Relaxed structures: V8N

Films of V8N with (100) faces were cut to different thicknesses. Each has the bulk's composition, and bare surfaces. The in-plane lattice was held at the bulk's, and all atoms relaxed.

V8N (P42/mnm), relaxed in r2SCAN+rVV10:
{"group": "P4_2/mnm", "cell": {"a": 8.654, "c": 2.955}, "sites": [["N", "2a", 0, 0, 0], ["V", "4f", 0.1125, 0.8875, 0.5], ["V", "4f", 0.1572, 0.1572, 0], ["V", "8i", 0.115, 0.6268, 0]]}

The (100) surface of V8N (P42/mnm), 4.3 Å film, relaxed in r2SCAN:
9
Lattice="8.6745 0 0 0 2.9618 0 0 0 15.7163" pbc="T T F"
V 2.983 1.481 6.465
V 7.636 1.481 6.818
V 1.11 0 7.012
V 5.379 0 7.074
N 4.337 1.481 7.858
V 3.296 0 8.642
V 7.564 0 8.704
V 1.038 1.481 8.899
V 5.691 1.481 9.251

The (100) surface of V8N (P42/mnm), 4.3 Å film, relaxed in PBEsol:
9
Lattice="8.6152 0 0 0 2.9397 0 0 0 15.7163" pbc="T T F"
V 2.954 1.47 6.483
V 1.064 0 6.939
V 7.556 1.47 6.897
V 5.359 0 7.091
N 4.308 1.47 7.858
V 3.257 0 8.625
V 7.551 0 8.777
V 1.059 1.47 8.819
V 5.661 1.47 9.234

The (100) surface of V8N (P42/mnm), 4.3 Å film, relaxed in r2SCAN+rVV10:
9
Lattice="8.6547 0 0 0 2.9549 0 0 0 15.7163" pbc="T T F"
V 2.978 1.477 6.463
V 7.622 1.477 6.811
V 1.104 0 7.011
V 5.37 0 7.072
N 4.327 1.477 7.858
V 3.284 0 8.644
V 7.551 0 8.705
V 1.033 1.477 8.905
V 5.677 1.477 9.253

The (100) surface of V8N (P42/mnm), 8.6 Å film, relaxed in r2SCAN:
18
Lattice="8.6745 0 0 0 2.9618 0 0 0 20.024" pbc="T T F"
V 2.87 1.481 6.444
V 0.977 0 6.891
V 7.644 1.481 6.899
V 5.523 0 7.049
N 4.28 1.481 7.677
V 3.32 0 8.774
V 1.107 1.481 8.913
V 7.687 0 9.005
V 5.628 1.481 9.144
V 1.291 0 10.88
V 3.35 1.481 11.019
V 5.444 0 11.111
V 7.657 1.481 11.25
N 8.617 0 12.347
V 1.185 1.481 12.975
V 3.307 0 13.125
V 5.315 1.481 13.133
V 7.207 0 13.58

The (100) surface of V8N (P42/mnm), 8.6 Å film, relaxed in PBEsol:
18
Lattice="8.6152 0 0 0 2.9397 0 0 0 20.024" pbc="T T F"
V 2.868 1.47 6.473
V 0.969 0 6.901
V 7.59 1.47 6.931
V 5.453 0 7.061
N 4.263 1.47 7.725
V 3.299 0 8.78
V 1.093 1.47 8.904
V 7.634 0 9.008
V 5.599 1.47 9.169
V 1.291 0 10.855
V 3.326 1.47 11.016
V 5.401 0 11.12
V 7.607 1.47 11.244
N 8.571 0 12.299
V 1.146 1.47 12.963
V 3.282 0 13.093
V 5.276 1.47 13.123
V 7.176 0 13.551

The (100) surface of V8N (P42/mnm), 8.6 Å film, relaxed in r2SCAN+rVV10:
18
Lattice="8.6547 0 0 0 2.9549 0 0 0 20.024" pbc="T T F"
V 2.866 1.477 6.446
V 0.973 0 6.892
V 7.626 1.477 6.899
V 5.509 0 7.048
N 4.271 1.477 7.683
V 3.312 0 8.777
V 1.103 1.477 8.914
V 7.669 0 9.008
V 5.617 1.477 9.148
V 1.289 0 10.876
V 3.342 1.477 11.016
V 5.431 0 11.11
V 7.64 1.477 11.247
N 8.599 0 12.341
V 1.181 1.477 12.976
V 3.299 0 13.125
V 5.3 1.477 13.132
V 7.193 0 13.578

The (100) surface of V8N (P42/mnm), 12.9 Å film, relaxed in r2SCAN:
27
Lattice="8.6745 0 0 0 2.9618 0 0 0 24.3317" pbc="T T F"
V 2.936 1.481 6.42
V 1.043 0 6.876
V 7.666 1.481 6.861
V 5.524 0 7.042
N 4.315 1.481 7.698
V 3.355 0 8.772
V 7.709 0 8.948
V 1.142 1.481 8.875
V 5.663 1.481 9.155
V 1.369 0 10.818
V 3.364 1.481 11.046
V 5.436 0 11.153
V 7.699 1.481 11.186
N 0 0 12.166
V 0.975 1.481 13.146
V 3.239 0 13.179
V 5.311 1.481 13.286
V 7.306 0 13.514
V 3.011 1.481 15.176
V 0.965 0 15.384
V 7.532 1.481 15.457
V 5.32 0 15.56
N 4.36 1.481 16.634
V 3.151 0 17.29
V 7.632 0 17.456
V 1.008 1.481 17.47
V 5.739 1.481 17.912

The (100) surface of V8N (P42/mnm), 12.9 Å film, relaxed in PBEsol:
27
Lattice="8.6152 0 0 0 2.9397 0 0 0 24.3317" pbc="T T F"
V 2.921 1.47 6.467
V 1.02 0 6.892
V 7.611 1.47 6.912
V 5.463 0 7.069
N 4.293 1.47 7.752
V 3.326 0 8.788
V 1.126 1.47 8.885
V 7.655 0 8.976
V 5.628 1.47 9.192
V 1.363 0 10.822
V 3.338 1.47 11.058
V 5.395 0 11.168
V 7.649 1.47 11.198
N 0 0 12.166
V 0.966 1.47 13.134
V 3.221 0 13.163
V 5.278 1.47 13.274
V 7.252 0 13.509
V 2.987 1.47 15.14
V 0.96 0 15.356
V 7.489 1.47 15.446
V 5.289 0 15.544
N 4.322 1.47 16.58
V 3.152 0 17.263
V 7.595 0 17.439
V 1.005 1.47 17.42
V 5.694 1.47 17.865

The (100) surface of V8N (P42/mnm), 12.9 Å film, relaxed in r2SCAN+rVV10:
27
Lattice="8.6547 0 0 0 2.9549 0 0 0 24.3317" pbc="T T F"
V 2.93 1.477 6.428
V 1.037 0 6.883
V 7.648 1.477 6.869
V 5.511 0 7.048
N 4.305 1.477 7.709
V 3.346 0 8.781
V 1.138 1.477 8.881
V 7.691 0 8.958
V 5.651 1.477 9.164
V 1.365 0 10.82
V 3.355 1.477 11.049
V 5.423 0 11.156
V 7.679 1.477 11.188
N 0 0 12.166
V 0.976 1.477 13.143
V 3.231 0 13.175
V 5.3 1.477 13.282
V 7.289 0 13.512
V 3.004 1.477 15.167
V 0.963 0 15.374
V 7.517 1.477 15.45
V 5.309 0 15.551
N 4.35 1.477 16.623
V 3.144 0 17.284
V 7.618 0 17.449
V 1.007 1.477 17.463
V 5.724 1.477 17.903

The (100) surface of V8N (P42/mnm), 17.2 Å film, relaxed in r2SCAN:
36
Lattice="8.6745 0 0 0 2.9618 0 0 0 28.6394" pbc="T T F"
V 2.91 1.481 6.402
V 7.647 1.481 6.847
V 1.02 0 6.862
V 5.511 0 7.028
N 4.293 1.481 7.675
V 3.333 0 8.751
V 7.69 0 8.938
V 1.12 1.481 8.863
V 5.644 1.481 9.134
V 1.343 0 10.806
V 3.341 1.481 11.025
V 5.426 0 11.13
V 7.686 1.481 11.18
N 8.656 0 12.169
V 3.226 0 13.137
V 0.959 1.481 13.14
V 5.315 1.481 13.242
V 7.289 0 13.517
V 2.952 1.481 15.122
V 0.977 0 15.398
V 5.296 0 15.499
V 7.564 1.481 15.502
N 4.318 1.481 16.47
V 3.349 0 17.46
V 1.089 1.481 17.509
V 7.678 0 17.615
V 5.68 1.481 17.834
V 1.307 0 19.505
V 3.353 1.481 19.702
V 5.457 0 19.776
V 7.67 1.481 19.888
N 8.63 0 20.964
V 1.173 1.481 21.611
V 3.31 0 21.792
V 5.357 1.481 21.778
V 7.247 0 22.238

The (100) surface of V8N (P42/mnm), 17.2 Å film, relaxed in PBEsol:
36
Lattice="8.6152 0 0 0 2.9397 0 0 0 28.6394" pbc="T T F"
V 2.903 1.47 6.466
V 1.003 0 6.897
V 7.595 1.47 6.913
V 5.452 0 7.071
N 4.276 1.47 7.749
V 3.31 0 8.786
V 1.108 1.47 8.887
V 7.64 0 8.979
V 5.613 1.47 9.189
V 1.341 0 10.824
V 3.317 1.47 11.055
V 5.384 0 11.163
V 7.637 1.47 11.206
N 8.598 0 12.181
V 3.203 0 13.144
V 0.95 1.47 13.142
V 5.276 1.47 13.253
V 7.238 0 13.526
V 2.931 1.47 15.113
V 0.968 0 15.386
V 5.258 0 15.497
V 7.511 1.47 15.495
N 4.291 1.47 16.459
V 3.329 0 17.434
V 1.076 1.47 17.476
V 7.624 0 17.585
V 5.648 1.47 17.816
V 1.306 0 19.45
V 3.332 1.47 19.661
V 5.416 0 19.752
V 7.618 1.47 19.854
N 8.584 0 20.89
V 1.144 1.47 21.569
V 3.287 0 21.727
V 5.311 1.47 21.742
V 7.211 0 22.174

The (100) surface of V8N (P42/mnm), 17.2 Å film, relaxed in r2SCAN+rVV10:
36
Lattice="8.6547 0 0 0 2.9549 0 0 0 28.6394" pbc="T T F"
V 2.906 1.477 6.418
V 1.015 0 6.877
V 7.63 1.477 6.86
V 5.501 0 7.04
N 4.286 1.477 7.693
V 3.327 0 8.768
V 1.118 1.477 8.876
V 7.674 0 8.955
V 5.633 1.477 9.15
V 1.339 0 10.813
V 3.332 1.477 11.034
V 5.412 0 11.139
V 7.665 1.477 11.189
N 8.635 0 12.175
V 3.217 0 13.139
V 0.957 1.477 13.144
V 5.301 1.477 13.245
V 7.271 0 13.521
V 2.944 1.477 15.119
V 0.974 0 15.394
V 5.284 0 15.496
V 7.545 1.477 15.501
N 4.308 1.477 16.464
V 3.337 0 17.45
V 1.085 1.477 17.5
V 7.659 0 17.605
V 5.666 1.477 17.826
V 1.306 0 19.489
V 3.347 1.477 19.685
V 5.445 0 19.763
V 7.654 1.477 19.871
N 8.613 0 20.947
V 1.174 1.477 21.599
V 3.303 0 21.779
V 5.342 1.477 21.762
V 7.233 0 22.221
